Y3Ir (Cmcm)

This crystal was modelled from Y3Ni (Cmcm) by replacing Ni by Ir.

VASP relaxed the cell in r2SCAN, with PBE PAW potentials (Y_sv, Ir), a 450 eV cutoff, Gaussian smearing of 0.1 eV. A copy was also relaxed with PBEsol (Quantum ESPRESSO), the machine-learned potential MACE-MPA-0 and N12 (VASP).

Computing times, on virtual CPUs of a shared Intel Xeon server
Method | k-points | One run
r2SCAN (VASP) | 11×11×4 | not given
PBEsol (Quantum ESPRESSO) | 11×11×4 | 3.8 min on 16 CPUs
N12 (VASP) | 11×11×4 | not given
MACE-MPA-0 | n/a | under 1 s on 1 CPU
One run is the wall time to compute the 8-atom cell from scratch, at fixed geometry with those k-points, plus any analysis of its bands, orbitals and charges, which differs between methods.

N12 is a nonseparable gradient functional of the Minnesota family, fitted to molecules and solids. The density of states is a broadened average over interpolated bands, and can be 20% or more from the value at the Fermi level itself. A review of the runs doubts the density of states, as the average over energy may be far from the value at the Fermi level itself, and can even change the other way.

Formation energy (eV/atom): r2SCAN gives −0.604, PBEsol gives −0.503, MACE-MPA-0 gives −0.531
Volume per atom (Å³): r2SCAN gives 27.19, PBEsol gives 25.94, MACE-MPA-0 gives 27.33, N12 gives 26.22
Density of states at E_F (states/eV per atom): r2SCAN gives 1.04, PBEsol gives 1.20, N12 gives 1.31

It has no band gap in r2SCAN, and the states at the Fermi level are mainly Y d and Y p.

A sample of this composition has been made, with a cell that fits Pnma (Strychalska-Nowak et al., 2017).

At 0 K, MACE-MPA-0 finds it unstable against strain.

The crystal is orthorhombic (Cmcm). Its primitive cell in fractional coordinates:
a, b, c = 6.416, 6.416, 9.128 Å; α, β, γ = 90°, 90°, 144.62°
Ir 0.2552 0.7448 0.25
Ir 0.7448 0.2552 0.75
Y 0.9236 0.0764 0.25
Y 0.0764 0.9236 0.75
Y 0.6426 0.3574 0.0678
Y 0.3574 0.6426 0.9322
Y 0.3574 0.6426 0.5678
Y 0.6426 0.3574 0.4322